Relaxed structures: CuSn2

Films of CuSn2 with (111) faces were cut to different thicknesses. Each has the bulk's composition, and bare surfaces. The in-plane lattice was held at the bulk's, and all atoms relaxed.

The (111) surface of CuSn2 (Fm-3m), 7.4 Å film, relaxed in r2SCAN:
6
Lattice="4.5449 0 0 -2.2725 3.936 0 0 0 18.539" pbc="T T F"
Sn 0 0 6.4
Cu 2.272 1.312 7.652
Sn 0 2.624 8.123
Sn 2.272 1.312 10.416
Cu 0 2.624 10.887
Sn 0 0 12.139

The (111) surface of CuSn2 (Fm-3m), 7.4 Å film, relaxed in PBEsol:
6
Lattice="4.5184 0 0 -2.2592 3.9131 0 0 0 18.539" pbc="T T F"
Sn 0 0 6.468
Cu 2.259 1.304 7.598
Sn 0 2.609 8.185
Sn 2.259 1.304 10.354
Cu 0 2.609 10.941
Sn 0 0 12.071

The (111) surface of CuSn2 (Fm-3m), 7.4 Å film, relaxed in r2SCAN+SOC:
6
Lattice="4.544 0 0 -2.272 3.9352 0 0 0 18.539" pbc="T T F"
Sn 0 0 6.403
Cu 2.272 1.312 7.652
Sn 0 2.623 8.126
Sn 2.272 1.312 10.413
Cu 0 2.623 10.887
Sn 0 0 12.136

The (111) surface of CuSn2 (Fm-3m), 11.1 Å film, relaxed in r2SCAN:
9
Lattice="4.5449 0 0 -2.2725 3.936 0 0 0 22.2316" pbc="T T F"
Sn 0 0 6.485
Cu 2.272 1.312 7.562
Sn 0 2.624 8.241
Sn 2.272 1.312 10.282
Cu 0 2.624 11.116
Sn 0 0 11.949
Sn 0 2.624 13.991
Cu 0 0 14.67
Sn 2.272 1.312 15.747

The (111) surface of CuSn2 (Fm-3m), 11.1 Å film, relaxed in PBEsol:
9
Lattice="4.5184 0 0 -2.2592 3.9131 0 0 0 22.2316" pbc="T T F"
Sn 0 0 6.538
Cu 2.259 1.304 7.56
Sn 0 2.609 8.29
Sn 2.259 1.304 10.276
Cu 0 2.609 11.116
Sn 0 0 11.955
Sn 0 2.609 13.942
Cu 0 0 14.671
Sn 2.259 1.304 15.693

The (111) surface of CuSn2 (Fm-3m), 11.1 Å film, relaxed in r2SCAN+SOC:
9
Lattice="4.544 0 0 -2.272 3.9352 0 0 0 22.2316" pbc="T T F"
Sn 0 0 6.483
Cu 2.272 1.312 7.563
Sn 0 2.623 8.24
Sn 2.272 1.312 10.282
Cu 0 2.623 11.116
Sn 0 0 11.95
Sn 0 2.623 13.991
Cu 0 0 14.668
Sn 2.272 1.312 15.749

The (111) surface of CuSn2 (Fm-3m), 14.8 Å film, relaxed in r2SCAN:
12
Lattice="4.5449 0 0 -2.2725 3.936 0 0 0 25.9243" pbc="T T F"
Sn 0 0 6.481
Cu 2.272 1.312 7.572
Sn 0 2.624 8.255
Sn 2.272 1.312 10.276
Cu 0 2.624 11.112
Sn 0 0 12.028
Sn 0 2.624 13.896
Cu 0 0 14.812
Sn 2.272 1.312 15.649
Sn 0 0 17.669
Cu 2.272 1.312 18.352
Sn 0 2.624 19.443

The (111) surface of CuSn2 (Fm-3m), 14.8 Å film, relaxed in PBEsol:
12
Lattice="4.5184 0 0 -2.2592 3.9131 0 0 0 25.9243" pbc="T T F"
Sn 0 0 6.538
Cu 2.259 1.304 7.585
Sn 0 2.609 8.314
Sn 2.259 1.304 10.286
Cu 0 2.609 11.127
Sn 0 0 12.037
Sn 0 2.609 13.887
Cu 0 0 14.798
Sn 2.259 1.304 15.638
Sn 0 0 17.61
Cu 2.259 1.304 18.34
Sn 0 2.609 19.386

The (111) surface of CuSn2 (Fm-3m), 14.8 Å film, relaxed in r2SCAN+SOC:
12
Lattice="4.544 0 0 -2.272 3.9352 0 0 0 25.9243" pbc="T T F"
Sn 0 0 6.477
Cu 2.272 1.312 7.572
Sn 0 2.623 8.255
Sn 2.272 1.312 10.274
Cu 0 2.623 11.111
Sn 0 0 12.028
Sn 0 2.623 13.896
Cu 0 0 14.813
Sn 2.272 1.312 15.65
Sn 0 0 17.669
Cu 2.272 1.312 18.352
Sn 0 2.623 19.447

The (111) surface of CuSn2 (Fm-3m), 18.5 Å film, relaxed in r2SCAN:
15
Lattice="4.5449 0 0 -2.2725 3.936 0 0 0 29.6169" pbc="T T F"
Sn 0 0 6.48
Cu 2.272 1.312 7.525
Sn 0 2.624 8.266
Sn 2.272 1.312 10.262
Cu 0 2.624 11.11
Sn 0 0 12.038
Sn 0 2.624 13.896
Cu 0 0 14.808
Sn 2.272 1.312 15.721
Sn 0 0 17.579
Cu 2.272 1.312 18.507
Sn 0 2.624 19.355
Sn 2.272 1.312 21.351
Cu 0 2.624 22.092
Sn 0 0 23.137

The (111) surface of CuSn2 (Fm-3m), 18.5 Å film, relaxed in PBEsol:
15
Lattice="4.5184 0 0 -2.2592 3.9131 0 0 0 29.6169" pbc="T T F"
Sn 0 0 6.547
Cu 2.259 1.304 7.536
Sn 0 2.609 8.33
Sn 2.259 1.304 10.272
Cu 0 2.609 11.13
Sn 0 0 12.057
Sn 0 2.609 13.897
Cu 0 0 14.808
Sn 2.259 1.304 15.72
Sn 0 0 17.56
Cu 2.259 1.304 18.487
Sn 0 2.609 19.345
Sn 2.259 1.304 21.287
Cu 0 2.609 22.081
Sn 0 0 23.07

The (111) surface of CuSn2 (Fm-3m), 18.5 Å film, relaxed in r2SCAN+SOC:
15
Lattice="4.544 0 0 -2.272 3.9352 0 0 0 29.6169" pbc="T T F"
Sn 0 0 6.477
Cu 2.272 1.312 7.526
Sn 0 2.623 8.262
Sn 2.272 1.312 10.26
Cu 0 2.623 11.107
Sn 0 0 12.037
Sn 0 2.623 13.893
Cu 0 0 14.808
Sn 2.272 1.312 15.724
Sn 0 0 17.58
Cu 2.272 1.312 18.51
Sn 0 2.623 19.357
Sn 2.272 1.312 21.355
Cu 0 2.623 22.091
Sn 0 0 23.14
